Relaxed structures: ZrTi2GeO8

In ZrTi2GeO8, every Ge atom was replaced by Si or Hf. Each began in the structure of ZrTi2GeO8, and the atoms and the lattice relaxed within its symmetry.

ZrTi2GeO8 (Cmmm), relaxed in HSE06 (VASP):
{"group": "Cmmm", "cell": {"a": 6.464, "b": 6.551, "c": 6.038}, "sites": [["Ge", "2d", 0, 0, 0.5], ["O", "4i", 0, 0.3158, 0], ["O", "4j", 0, 0.3016, 0.5], ["O", "8o", 0.1969, 0, 0.2722], ["Ti", "4l", 0, 0.5, 0.2588], ["Zr", "2a", 0, 0, 0]]}

ZrTi2GeO8 (Cmmm), relaxed in PBEsol (VASP):
{"group": "Cmmm", "cell": {"a": 6.481, "b": 6.56, "c": 6.044}, "sites": [["Ge", "2d", 0, 0, 0.5], ["O", "4i", 0, 0.3151, 0], ["O", "4j", 0, 0.3012, 0.5], ["O", "8o", 0.1977, 0, 0.2712], ["Ti", "4l", 0, 0.5, 0.258], ["Zr", "2a", 0, 0, 0]]}

ZrTi2GeO8 (Cmmm), relaxed in r2SCAN (VASP):
{"group": "Cmmm", "cell": {"a": 6.484, "b": 6.567, "c": 6.066}, "sites": [["Ge", "2d", 0, 0, 0.5], ["O", "4i", 0, 0.3154, 0], ["O", "4j", 0, 0.3002, 0.5], ["O", "8o", 0.1971, 0, 0.2721], ["Ti", "4l", 0, 0.5, 0.2586], ["Zr", "2a", 0, 0, 0]]}

ZrTi2HfO8 (Cmmm), unstable to distortion according to a learned potential, relaxed in HSE06 (VASP):
{"group": "Cmmm", "cell": {"a": 6.613, "b": 6.686, "c": 6.202}, "sites": [["Hf", "2d", 0, 0, 0.5], ["O", "4i", 0, 0.3148, 0], ["O", "4j", 0, 0.3129, 0.5], ["O", "8o", 0.2049, 0, 0.2523], ["Ti", "4l", 0, 0.5, 0.2508], ["Zr", "2a", 0, 0, 0]]}

ZrTi2HfO8 (Cmmm), unstable to distortion according to a learned potential, relaxed in PBEsol (VASP):
{"group": "Cmmm", "cell": {"a": 6.628, "b": 6.685, "c": 6.194}, "sites": [["Hf", "2d", 0, 0, 0.5], ["O", "4i", 0, 0.3141, 0], ["O", "4j", 0, 0.3122, 0.5], ["O", "8o", 0.2051, 0, 0.2524], ["Ti", "4l", 0, 0.5, 0.2508], ["Zr", "2a", 0, 0, 0]]}

ZrTi2HfO8 (Cmmm), unstable to distortion according to a learned potential, relaxed in r2SCAN (VASP):
{"group": "Cmmm", "cell": {"a": 6.637, "b": 6.704, "c": 6.223}, "sites": [["Hf", "2d", 0, 0, 0.5], ["O", "4i", 0, 0.3142, 0], ["O", "4j", 0, 0.312, 0.5], ["O", "8o", 0.2048, 0, 0.2528], ["Ti", "4l", 0, 0.5, 0.251], ["Zr", "2a", 0, 0, 0]]}

ZrTi2HfO8 (Cmmm), held on the lattice of ZrTi2GeO8, relaxed in HSE06 (VASP):
{"group": "Cmmm", "cell": {"a": 6.464, "b": 6.55, "c": 6.038}, "sites": [["Hf", "2d", 0, 0, 0.5], ["O", "4i", 0, 0.3132, 0], ["O", "4j", 0, 0.3114, 0.5], ["O", "8o", 0.2071, 0, 0.2522], ["Ti", "4l", 0, 0.5, 0.2507], ["Zr", "2a", 0, 0, 0]]}

ZrTi2HfO8 (Cmmm), held on the lattice of ZrTi2GeO8, relaxed in PBEsol (VASP):
{"group": "Cmmm", "cell": {"a": 6.481, "b": 6.56, "c": 6.044}, "sites": [["Hf", "2d", 0, 0, 0.5], ["O", "4i", 0, 0.3127, 0], ["O", "4j", 0, 0.3109, 0.5], ["O", "8o", 0.2072, 0, 0.2522], ["Ti", "4l", 0, 0.5, 0.2507], ["Zr", "2a", 0, 0, 0]]}

ZrTi2HfO8 (Cmmm), held on the lattice of ZrTi2GeO8, relaxed in r2SCAN (VASP):
{"group": "Cmmm", "cell": {"a": 6.484, "b": 6.567, "c": 6.066}, "sites": [["Hf", "2d", 0, 0, 0.5], ["O", "4i", 0, 0.3128, 0], ["O", "4j", 0, 0.3107, 0.5], ["O", "8o", 0.2069, 0, 0.2526], ["Ti", "4l", 0, 0.5, 0.2508], ["Zr", "2a", 0, 0, 0]]}
